Computed properties of Si3Sb4 (I-43d)

Si3Sb4 was built from Si3N4 (I-43d) by replacing N by Sb.

Method
VASP relaxed the cell in PBE, with PBE PAW potentials (Si, Sb), a 520 eV cutoff, Gaussian smearing of 0.1 eV. A copy was also relaxed with the machine-learned potential PET-OMat-S.

Computing times, on virtual CPUs of a shared server
Method | k-points | One run
PBE (VASP) | 6×6×6 | 4 min on 1 CPU
PET-OMat-S | n/a | under 1 s on 1 CPU
One run is the wall time to compute the 14-atom cell from scratch, at fixed geometry with those k-points, plus any analysis of its bands, orbitals and charges, which differs between methods.

Structure
The crystal is cubic (I-43d). Its primitive cell in extended XYZ format, in Å:
14
Lattice="4.5765 -4.5765 -4.5765 -4.5765 4.5765 -4.5765 4.5765 4.5765 4.5765" pbc="T T T"
Sb 2.117 6.693 -2.117
Sb 0.172 -0.172 -4.748
Sb 0.172 0.172 0.172
Sb 4.405 0.172 -0.172
Sb 2.46 2.46 2.46
Sb 2.117 2.46 -2.46
Sb 4.405 -0.172 -4.405
Sb -2.117 2.117 -2.46
Si 2.288 3.432 0
Si 0 2.288 -5.721
Si 4.576 2.288 -3.432
Si -1.144 4.576 -2.288
Si 1.144 0 -2.288
Si 6.865 1.144 0

Si has 4 Sb at 2.65 Å.

Properties
Property | PBE | PET-OMat-S
Formation energy (eV/atom) | 0.339 | 0.322
Volume per atom (Å³) | 27.39 | 27.62
Bulk modulus (GPa) | 24 | 38
Shear modulus (GPa) | 7 | 15
Highest TO phonon at Γ (cm⁻¹) | 320 | 332

It has no band gap in PBE.

Stability
At 0 K, PBE finds no imaginary vibration at the zone centre. In PBE it is unstable against its elements.